Relaxed structures: GaP

Biaxial strain was applied to GaP in the (001) plane. Positive strain is tensile. The atoms and the rest of the lattice relaxed, so that the only stress is the imposed one.

GaP (F-43m), -1.2% biaxial strain in the (001) plane, relaxed in PBE (VASP):
{"group": "I-4m2", "cell": {"a": 3.845, "c": 5.559}, "sites": [["Ga", "2a", 0, 0, 0], ["P", "2d", 0, 0.5, 0.75]]}

GaP (F-43m), +1.2% biaxial strain in the (001) plane, relaxed in PBE (VASP):
{"group": "I-4m2", "cell": {"a": 3.938, "c": 5.448}, "sites": [["Ga", "2a", 0, 0, 0], ["P", "2c", 0, 0.5, 0.25]]}
